Relaxed structures: P

In pure P, a fraction x of the P atoms was replaced by As. Every composition used one cell of 8 atoms, and the atoms and the lattice relaxed.

P (P-3m1), relaxed in r2SCAN+D3(BJ) (our DFT code):
{"group": "P-3m1", "cell": {"a": 3.264, "c": 4.591}, "sites": [["P", "2d", "1/3", "2/3", 0.8667]]}

P (P-3m1), relaxed in rVV10 (our DFT code):
{"group": "P-3m1", "cell": {"a": 3.327, "c": 4.506}, "sites": [["P", "2d", "1/3", "2/3", 0.1373]]}

P (P-3m1), relaxed in optPBE-vdW (VASP):
{"group": "P-3m1", "cell": {"a": 3.313, "c": 4.757}, "sites": [["P", "2d", "1/3", "2/3", 0.8695]]}

P (P-3m1), relaxed in HSE06+D3(BJ) (our DFT code) (doubtful: it relaxed to a cell whose proportions differ from the given one's by over 8%):
{"group": "P-3m1", "cell": {"a": 3.224, "c": 3.945}, "sites": [["P", "2d", "1/3", "2/3", 0.1549]]}

AsP3 (P-3m1), relaxed in r2SCAN+D3(BJ) (our DFT code):
{"group": "P-3m1", "cell": {"a": 6.692, "c": 4.582}, "sites": [["As", "2d", "1/3", "2/3", 0.1607], ["P", "6i", 0.1637, 0.3273, 0.8702]]}

AsP3 (P-3m1), relaxed in rVV10 (our DFT code):
{"group": "P-3m1", "cell": {"a": 6.848, "c": 4.39}, "sites": [["As", "2d", "1/3", "2/3", 0.827], ["P", "6i", 0.1632, 0.3264, 0.1358]]}

AsP3 (P-3m1), relaxed in optPBE-vdW (VASP):
{"group": "P-3m1", "cell": {"a": 6.806, "c": 4.742}, "sites": [["As", "2d", "1/3", "2/3", 0.84], ["P", "6i", 0.1633, 0.3266, 0.1273]]}

AsP3 (P-3m1), relaxed in HSE06+D3(BJ) (our DFT code) (doubtful: it relaxed to a cell whose proportions differ from the given one's by over 8%):
{"group": "P-3m1", "cell": {"a": 6.608, "c": 4.005}, "sites": [["As", "2d", "1/3", "2/3", 0.1842], ["P", "6i", 0.1634, 0.3267, 0.8513]]}

As5P3 (P3m1), relaxed in rVV10 (our DFT code):
{"group": "P3m1", "cell": {"a": 7.117, "c": 4.406}, "sites": [["As", "1a", 0, 0, 0.1525], ["As", "1b", "1/3", "2/3", 0.8258], ["As", "3d", 0.5024, 0.0049, 0.151], ["P", "3d", 0.3342, 0.1671, 0.8563]]}

As5P3 (P3m1), relaxed in LDA (VASP) (doubtful: it relaxed to a cell whose proportions differ from the given one's by over 8%):
{"group": "P3m1", "cell": {"a": 6.898, "c": 4.033}, "sites": [["As", "1a", 0, 0, 0.834], ["As", "1b", "1/3", "2/3", 0.1896], ["As", "3d", 0.5025, 0.005, 0.8336], ["P", "3d", 0.3343, 0.1672, 0.1586]]}

As5P3 (P3m1), relaxed in optPBE-vdW (VASP):
{"group": "P3m1", "cell": {"a": 7.081, "c": 4.663}, "sites": [["As", "1b", "1/3", "2/3", 0.1447], ["As", "1c", "2/3", "1/3", 0.8342], ["As", "3d", 0.329, 0.1645, 0.144], ["P", "3d", 0.1661, 0.3323, 0.863]]}

As5P3 (P3m1), relaxed in HSE06+D3(BJ) (our DFT code):
{"group": "P3m1", "cell": {"a": 6.849, "c": 4.082}, "sites": [["As", "1a", 0, 0, 0.8168], ["As", "1c", "2/3", "1/3", 0.1618], ["As", "3d", 0.1692, 0.3385, 0.1615], ["P", "3d", 0.0007, 0.5003, 0.8456]]}

As3P (P-3m1), relaxed in r2SCAN+D3(BJ) (our DFT code):
{"group": "P-3m1", "cell": {"a": 7.018, "c": 4.463}, "sites": [["As", "6i", 0.1694, 0.3389, 0.1558], ["P", "2d", "1/3", "2/3", 0.8724]]}

As3P (P-3m1), relaxed in rVV10 (our DFT code):
{"group": "P-3m1", "cell": {"a": 7.197, "c": 4.416}, "sites": [["As", "6i", 0.1698, 0.3396, 0.161], ["P", "2d", "1/3", "2/3", 0.8708]]}

As3P (P-3m1), relaxed in optPBE-vdW (VASP):
{"group": "P-3m1", "cell": {"a": 7.166, "c": 4.633}, "sites": [["As", "6i", 0.1696, 0.3392, 0.8458], ["P", "2d", "1/3", "2/3", 0.1251]]}

As3P (P-3m1), relaxed in HSE06+D3(BJ) (our DFT code):
{"group": "P-3m1", "cell": {"a": 6.924, "c": 4.111}, "sites": [["As", "6i", 0.1697, 0.3394, 0.1698], ["P", "2d", "1/3", "2/3", 0.8596]]}

As3P (P-3m1), relaxed in LDA (CP2K) (doubtful: it relaxed to a cell whose proportions differ from the given one's by over 8%):
{"group": "P-3m1", "cell": {"a": 6.962, "c": 4.058}, "sites": [["As", "6i", 0.17, 0.3401, 0.8253], ["P", "2d", "1/3", "2/3", 0.1445]]}

As (P-3m1), relaxed in rVV10 (our DFT code):
{"group": "P-3m1", "cell": {"a": 3.682, "c": 4.434}, "sites": [["As", "2d", "1/3", "2/3", 0.8435]]}

As (P-3m1), relaxed in LDA (VASP) (doubtful: it relaxed to a cell whose proportions differ from the given one's by over 8%):
{"group": "P-3m1", "cell": {"a": 3.56, "c": 4.103}, "sites": [["As", "2d", "1/3", "2/3", 0.1698]]}

As (P-3m1), relaxed in optPBE-vdW (VASP):
{"group": "P-3m1", "cell": {"a": 3.668, "c": 4.594}, "sites": [["As", "2d", "1/3", "2/3", 0.848]]}

As (P-3m1), relaxed in HSE06+D3(BJ) (our DFT code):
{"group": "P-3m1", "cell": {"a": 3.535, "c": 4.151}, "sites": [["As", "2d", "1/3", "2/3", 0.1651]]}
